Relaxed structures: Ni4GeSi3

Shear strain was applied to Ni4GeSi3 between [001] and [100]. The strain is the decrease of the right angle between them, in hundredths of a radian. Indices refer to the conventional cell of the ordered crystal (Pm). Only the atoms relaxed in the strained cells.

Ni4GeSi3 (Pm), +1.12% shear strain between [001] and [100], relaxed in PBE (GPAW):
{"group": "Pm", "cell": {"a": 5.209, "b": 3.414, "c": 5.676, "beta": 90.6}, "sites": [["Ge", "1b", 0.8184, 0.5, 0.5873], ["Ni", "1a", 0.0141, 0, 0.8188], ["Ni", "1a", 0.499, 0, 0.6935], ["Ni", "1b", 0.4881, 0.5, 0.3042], ["Ni", "1b", 0.9943, 0.5, 0.1856], ["Si", "1a", 0.1847, 0, 0.4104], ["Si", "1a", 0.6822, 0, 0.0836], ["Si", "1b", 0.3193, 0.5, 0.9166]]}

Ni4GeSi3 (Pm), +2.25% shear strain between [001] and [100], relaxed in PBE (GPAW):
{"group": "Pm", "cell": {"a": 5.209, "b": 3.414, "c": 5.676, "beta": 91.25}, "sites": [["Ge", "1b", 0.8189, 0.5, 0.5871], ["Ni", "1a", 0.0138, 0, 0.8194], ["Ni", "1a", 0.4992, 0, 0.6939], ["Ni", "1b", 0.4879, 0.5, 0.304], ["Ni", "1b", 0.9946, 0.5, 0.1852], ["Si", "1a", 0.1843, 0, 0.4102], ["Si", "1a", 0.6825, 0, 0.0839], ["Si", "1b", 0.3189, 0.5, 0.9163]]}

Ni4GeSi3 (Pm), +3.38% shear strain between [001] and [100], relaxed in PBE (GPAW):
{"group": "Pm", "cell": {"a": 5.209, "b": 3.414, "c": 5.676, "beta": 91.9}, "sites": [["Ge", "1b", 0.8194, 0.5, 0.5869], ["Ni", "1a", 0.0135, 0, 0.8201], ["Ni", "1a", 0.4995, 0, 0.6943], ["Ni", "1b", 0.4875, 0.5, 0.3037], ["Ni", "1b", 0.9947, 0.5, 0.1848], ["Si", "1a", 0.1839, 0, 0.41], ["Si", "1a", 0.6828, 0, 0.0843], ["Si", "1b", 0.3186, 0.5, 0.9159]]}
